Relaxed structures: Ge

In pure Ge, one Ge atom in 48 was replaced by B, Fe or Ni. All runs used one cell of 48 atoms, in which the atoms and the lattice relaxed.

B substituting for Ge in Ge (P63/mmc), 1 in 48, relaxed in r2SCAN:
{"group": "R3", "cell": {"a": 13.732, "c": 19.668}, "sites": [["B", "3a", 0, 0, 0.8124], ["Ge", "3a", 0, 0, 0.0225], ["Ge", "3a", 0, 0, 0.1469], ["Ge", "3a", 0, 0, 0.354], ["Ge", "3a", 0, 0, 0.4789], ["Ge", "3a", 0, 0, 0.7026], ["Ge", "9b", 0.0001, 0.164, 0.9753], ["Ge", "9b", 0.0003, 0.163, 0.6482], ["Ge", "9b", 0.0003, 0.1465, 0.8492], ["Ge", "9b", 0.0005, 0.6672, 0.312], ["Ge", "9b", 0.0006, 0.6668, 0.8537], ["Ge", "9b", 0.0018, 0.5004, 0.6869], ["Ge", "9b", 0.002, 0.1685, 0.5227], ["Ge", "9b", 0.0062, 0.5022, 0.4784], ["Ge", "9b", 0.1656, 0.4964, 0.8544], ["Ge", "9b", 0.1658, 0.3335, 0.1455], ["Ge", "9b", 0.166, 0.4991, 0.9791], ["Ge", "9b", 0.1665, 0.3338, 0.3553], ["Ge", "9b", 0.1667, 0.3347, 0.6866], ["Ge", "9b", 0.1689, 0.3392, 0.4803]]}

B substituting for Ge in Ge (P63/mmc), 1 in 48, relaxed in PBEsol:
{"group": "R3", "cell": {"a": 13.724, "c": 19.644}, "sites": [["B", "3a", 0, 0, 0.8124], ["Ge", "3a", 0, 0, 0.0226], ["Ge", "3a", 0, 0, 0.1471], ["Ge", "3a", 0, 0, 0.3539], ["Ge", "3a", 0, 0, 0.4788], ["Ge", "3a", 0, 0, 0.7033], ["Ge", "9b", 0.0002, 0.1639, 0.9749], ["Ge", "9b", 0.0003, 0.1626, 0.6484], ["Ge", "9b", 0.0004, 0.1456, 0.8489], ["Ge", "9b", 0.0007, 0.6673, 0.312], ["Ge", "9b", 0.0007, 0.6669, 0.8536], ["Ge", "9b", 0.002, 0.5005, 0.6868], ["Ge", "9b", 0.0021, 0.1685, 0.5228], ["Ge", "9b", 0.0067, 0.5023, 0.4783], ["Ge", "9b", 0.1656, 0.4961, 0.8544], ["Ge", "9b", 0.1658, 0.3335, 0.1455], ["Ge", "9b", 0.1659, 0.499, 0.9791], ["Ge", "9b", 0.1665, 0.3339, 0.3555], ["Ge", "9b", 0.1666, 0.3349, 0.6864], ["Ge", "9b", 0.1689, 0.3396, 0.4806]]}

B substituting for Ge in Ge (P63/mmc), 1 in 48, relaxed in r2SCAN+rVV10:
{"group": "R3", "cell": {"a": 13.683, "c": 19.605}, "sites": [["B", "3a", 0, 0, 0.8124], ["Ge", "3a", 0, 0, 0.0225], ["Ge", "3a", 0, 0, 0.1469], ["Ge", "3a", 0, 0, 0.354], ["Ge", "3a", 0, 0, 0.4789], ["Ge", "3a", 0, 0, 0.7026], ["Ge", "9b", 0.0002, 0.1641, 0.9752], ["Ge", "9b", 0.0003, 0.1629, 0.6482], ["Ge", "9b", 0.0003, 0.1464, 0.8492], ["Ge", "9b", 0.0006, 0.6672, 0.312], ["Ge", "9b", 0.0006, 0.6669, 0.8537], ["Ge", "9b", 0.0018, 0.5004, 0.6869], ["Ge", "9b", 0.002, 0.1685, 0.5227], ["Ge", "9b", 0.0063, 0.5022, 0.4784], ["Ge", "9b", 0.1656, 0.4964, 0.8544], ["Ge", "9b", 0.1658, 0.3335, 0.1455], ["Ge", "9b", 0.166, 0.4991, 0.9791], ["Ge", "9b", 0.1666, 0.3339, 0.3554], ["Ge", "9b", 0.1666, 0.3348, 0.6866], ["Ge", "9b", 0.1688, 0.3392, 0.4803]]}

B substituting for Ge in Ge (P63/mmc), 1 in 48, relaxed in HSE06:
{"group": "R3", "cell": {"a": 13.766, "c": 19.712}, "sites": [["B", "3a", 0, 0, 0.1455], ["Ge", "3a", 0, 0, 0.0362], ["Ge", "3a", 0, 0, 0.356], ["Ge", "3a", 0, 0, 0.4802], ["Ge", "3a", 0, 0, 0.6875], ["Ge", "3a", 0, 0, 0.8122], ["Ge", "9b", 0, 0.1638, 0.3084], ["Ge", "9b", 0, 0.6662, 0.3119], ["Ge", "9b", 0.0002, 0.1628, 0.9816], ["Ge", "9b", 0.0003, 0.1461, 0.1824], ["Ge", "9b", 0.0007, 0.6669, 0.1871], ["Ge", "9b", 0.002, 0.5004, 0.0203], ["Ge", "9b", 0.0021, 0.1685, 0.8561], ["Ge", "9b", 0.0063, 0.5021, 0.8116], ["Ge", "9b", 0.1656, 0.4964, 0.1878], ["Ge", "9b", 0.1659, 0.3336, 0.4788], ["Ge", "9b", 0.1659, 0.499, 0.3124], ["Ge", "9b", 0.1665, 0.3339, 0.6887], ["Ge", "9b", 0.1666, 0.3347, 0.0199], ["Ge", "9b", 0.1689, 0.3393, 0.8136]]}

Fe substituting for Ge in Ge (P63/mmc), 1 in 48, relaxed in r2SCAN:
{"group": "R3", "cell": {"a": 13.796, "c": 19.758}, "sites": [["Fe", "3a", 0, 0, 0.1478], ["Ge", "3a", 0, 0, 0.0305], ["Ge", "3a", 0, 0, 0.3546], ["Ge", "3a", 0, 0, 0.4788], ["Ge", "3a", 0, 0, 0.6875], ["Ge", "3a", 0, 0, 0.812], ["Ge", "9b", 0.0001, 0.6663, 0.3122], ["Ge", "9b", 0.0001, 0.667, 0.5207], ["Ge", "9b", 0.0002, 0.1576, 0.1852], ["Ge", "9b", 0.0004, 0.167, 0.8552], ["Ge", "9b", 0.0005, 0.5002, 0.0205], ["Ge", "9b", 0.0021, 0.5012, 0.8117], ["Ge", "9b", 0.1647, 0.0001, 0.9804], ["Ge", "9b", 0.1661, 0, 0.3107], ["Ge", "9b", 0.1662, 0.4989, 0.1877], ["Ge", "9b", 0.1663, 0.4996, 0.3122], ["Ge", "9b", 0.1664, 0.3334, 0.4787], ["Ge", "9b", 0.1665, 0.3334, 0.6881], ["Ge", "9b", 0.1668, 0.3337, 0.0204], ["Ge", "9b", 0.1675, 0.8324, 0.8126]]}

Fe substituting for Ge in Ge (P63/mmc), 1 in 48, relaxed in PBEsol:
{"group": "R3", "cell": {"a": 13.787, "c": 19.734}, "sites": [["Fe", "3a", 0, 0, 0.8145], ["Ge", "3a", 0, 0, 0.0211], ["Ge", "3a", 0, 0, 0.1454], ["Ge", "3a", 0, 0, 0.3542], ["Ge", "3a", 0, 0, 0.4788], ["Ge", "3a", 0, 0, 0.6987], ["Ge", "9b", 0, 0.6661, 0.9789], ["Ge", "9b", 0, 0.667, 0.1874], ["Ge", "9b", 0.0002, 0.1559, 0.8511], ["Ge", "9b", 0.0002, 0.1669, 0.5221], ["Ge", "9b", 0.0007, 0.5003, 0.687], ["Ge", "9b", 0.0024, 0.5012, 0.4784], ["Ge", "9b", 0.1643, 0.0002, 0.6474], ["Ge", "9b", 0.166, 0.0001, 0.9768], ["Ge", "9b", 0.1662, 0.4989, 0.8544], ["Ge", "9b", 0.1662, 0.4996, 0.9789], ["Ge", "9b", 0.1664, 0.3333, 0.355], ["Ge", "9b", 0.1664, 0.3334, 0.1452], ["Ge", "9b", 0.1668, 0.3338, 0.687], ["Ge", "9b", 0.1675, 0.3353, 0.4795]]}

Fe substituting for Ge in Ge (P63/mmc), 1 in 48, relaxed in r2SCAN+rVV10:
{"group": "R3", "cell": {"a": 13.746, "c": 19.693}, "sites": [["Fe", "3a", 0, 0, 0.8145], ["Ge", "3a", 0, 0, 0.0213], ["Ge", "3a", 0, 0, 0.1454], ["Ge", "3a", 0, 0, 0.3541], ["Ge", "3a", 0, 0, 0.4787], ["Ge", "3a", 0, 0, 0.6973], ["Ge", "9b", 0, 0.4998, 0.0215], ["Ge", "9b", 0.0001, 0.6662, 0.9788], ["Ge", "9b", 0.0001, 0.667, 0.1874], ["Ge", "9b", 0.0001, 0.1576, 0.8518], ["Ge", "9b", 0.0003, 0.1669, 0.522], ["Ge", "9b", 0.0006, 0.5002, 0.6872], ["Ge", "9b", 0.0021, 0.5012, 0.4783], ["Ge", "9b", 0.1646, 0.0002, 0.647], ["Ge", "9b", 0.1661, 0.0001, 0.9773], ["Ge", "9b", 0.1662, 0.4989, 0.8544], ["Ge", "9b", 0.1663, 0.4996, 0.9789], ["Ge", "9b", 0.1664, 0.3334, 0.1453], ["Ge", "9b", 0.1668, 0.3337, 0.687], ["Ge", "9b", 0.1675, 0.8324, 0.4793]]}

Fe substituting for Ge in Ge (P63/mmc), 1 in 48, relaxed in HSE06:
{"group": "R3", "cell": {"a": 13.833, "c": 19.79}, "sites": [["Fe", "3a", 0, 0, 0.1482], ["Ge", "3a", 0, 0, 0.0301], ["Ge", "3a", 0, 0, 0.3547], ["Ge", "3a", 0, 0, 0.479], ["Ge", "3a", 0, 0, 0.6872], ["Ge", "3a", 0, 0, 0.8118], ["Ge", "9b", 0, 0.1645, 0.9803], ["Ge", "9b", 0.0001, 0.6663, 0.3122], ["Ge", "9b", 0.0001, 0.1662, 0.3109], ["Ge", "9b", 0.0001, 0.667, 0.5207], ["Ge", "9b", 0.0002, 0.1587, 0.1855], ["Ge", "9b", 0.0004, 0.5002, 0.0205], ["Ge", "9b", 0.0006, 0.167, 0.8551], ["Ge", "9b", 0.0018, 0.5012, 0.8117], ["Ge", "9b", 0.1662, 0.4988, 0.1878], ["Ge", "9b", 0.1663, 0.4996, 0.3123], ["Ge", "9b", 0.1663, 0.3335, 0.4788], ["Ge", "9b", 0.1665, 0.3335, 0.6878], ["Ge", "9b", 0.1667, 0.3336, 0.0203], ["Ge", "9b", 0.1673, 0.8322, 0.8124]]}

Ni substituting for Ge in Ge (P63/mmc), 1 in 48, spin-polarized, relaxed in r2SCAN:
{"group": "R3", "cell": {"a": 13.748, "c": 19.874}, "sites": [["Ge", "3a", 0, 0, 0.0236], ["Ge", "3a", 0, 0, 0.1471], ["Ge", "3a", 0, 0, 0.3538], ["Ge", "3a", 0, 0, 0.4778], ["Ge", "3a", 0, 0, 0.6925], ["Ge", "9b", 0, 0.6663, 0.1876], ["Ge", "9b", 0.0001, 0.6674, 0.6455], ["Ge", "9b", 0.0004, 0.5001, 0.8116], ["Ge", "9b", 0.0005, 0.1682, 0.3126], ["Ge", "9b", 0.0006, 0.164, 0.6437], ["Ge", "9b", 0.0007, 0.5008, 0.6877], ["Ge", "9b", 0.002, 0.5006, 0.3548], ["Ge", "9b", 0.0021, 0.1701, 0.52], ["Ge", "9b", 0.0068, 0.5033, 0.4793], ["Ge", "9b", 0.1504, 0.0002, 0.8558], ["Ge", "9b", 0.1652, 0.4965, 0.8551], ["Ge", "9b", 0.1671, 0.4995, 0.6462], ["Ge", "9b", 0.1676, 0.3361, 0.3542], ["Ge", "9b", 0.17, 0.3406, 0.4785], ["Ni", "3a", 0, 0, 0.8073]]}

Ni substituting for Ge in Ge (P63/mmc), 1 in 48, spin-polarized, relaxed in PBEsol:
{"group": "R3", "cell": {"a": 13.748, "c": 19.837}, "sites": [["Ge", "3a", 0, 0, 0.0232], ["Ge", "3a", 0, 0, 0.1468], ["Ge", "3a", 0, 0, 0.3537], ["Ge", "3a", 0, 0, 0.4778], ["Ge", "3a", 0, 0, 0.6939], ["Ge", "9b", 0.0001, 0.6675, 0.6455], ["Ge", "9b", 0.0004, 0.5002, 0.8116], ["Ge", "9b", 0.0006, 0.667, 0.5209], ["Ge", "9b", 0.0006, 0.1636, 0.6439], ["Ge", "9b", 0.0006, 0.1682, 0.3126], ["Ge", "9b", 0.0007, 0.5009, 0.6876], ["Ge", "9b", 0.0019, 0.1698, 0.5201], ["Ge", "9b", 0.002, 0.5005, 0.3548], ["Ge", "9b", 0.0067, 0.5028, 0.4794], ["Ge", "9b", 0.1496, 0.0001, 0.8552], ["Ge", "9b", 0.1653, 0.4968, 0.8551], ["Ge", "9b", 0.1669, 0.4994, 0.6457], ["Ge", "9b", 0.1676, 0.3361, 0.3544], ["Ge", "9b", 0.1696, 0.3407, 0.4788], ["Ni", "3a", 0, 0, 0.8077]]}

Ni substituting for Ge in Ge (P63/mmc), 1 in 48, spin-polarized, relaxed in r2SCAN+rVV10:
{"group": "R3", "cell": {"a": 13.695, "c": 19.812}, "sites": [["Ge", "3a", 0, 0, 0.0238], ["Ge", "3a", 0, 0, 0.1472], ["Ge", "3a", 0, 0, 0.3538], ["Ge", "3a", 0, 0, 0.4777], ["Ge", "3a", 0, 0, 0.6922], ["Ge", "9b", 0, 0.6663, 0.1877], ["Ge", "9b", 0.0001, 0.6674, 0.6454], ["Ge", "9b", 0.0004, 0.5001, 0.8116], ["Ge", "9b", 0.0005, 0.1682, 0.3126], ["Ge", "9b", 0.0006, 0.1641, 0.6435], ["Ge", "9b", 0.0007, 0.5009, 0.6877], ["Ge", "9b", 0.002, 0.5006, 0.3549], ["Ge", "9b", 0.0023, 0.1703, 0.5199], ["Ge", "9b", 0.007, 0.5033, 0.4793], ["Ge", "9b", 0.1501, 0.0002, 0.856], ["Ge", "9b", 0.1651, 0.4964, 0.8552], ["Ge", "9b", 0.1671, 0.0009, 0.9795], ["Ge", "9b", 0.1677, 0.3362, 0.3543], ["Ge", "9b", 0.1701, 0.3408, 0.4784], ["Ni", "3a", 0, 0, 0.807]]}

Ni substituting for Ge in Ge (P63/mmc), 1 in 48, spin-polarized, relaxed in HSE06:
{"group": "R3", "cell": {"a": 13.775, "c": 19.947}, "sites": [["Ge", "3a", 0, 0, 0.0246], ["Ge", "3a", 0, 0, 0.1479], ["Ge", "3a", 0, 0, 0.3535], ["Ge", "3a", 0, 0, 0.4774], ["Ge", "3a", 0, 0, 0.6899], ["Ge", "9b", 0.0001, 0.6662, 0.1877], ["Ge", "9b", 0.0003, 0.6676, 0.6454], ["Ge", "9b", 0.0004, 0.1683, 0.3127], ["Ge", "9b", 0.0006, 0.5002, 0.8115], ["Ge", "9b", 0.0007, 0.5011, 0.6877], ["Ge", "9b", 0.0007, 0.1645, 0.6427], ["Ge", "9b", 0.0025, 0.1708, 0.5193], ["Ge", "9b", 0.0027, 0.501, 0.3551], ["Ge", "9b", 0.0078, 0.5038, 0.4796], ["Ge", "9b", 0.1506, 0.0005, 0.8573], ["Ge", "9b", 0.165, 0.496, 0.8554], ["Ge", "9b", 0.1671, 0.0012, 0.9805], ["Ge", "9b", 0.1678, 0.3365, 0.3539], ["Ge", "9b", 0.1707, 0.3415, 0.4781], ["Ni", "3a", 0, 0, 0.8058]]}
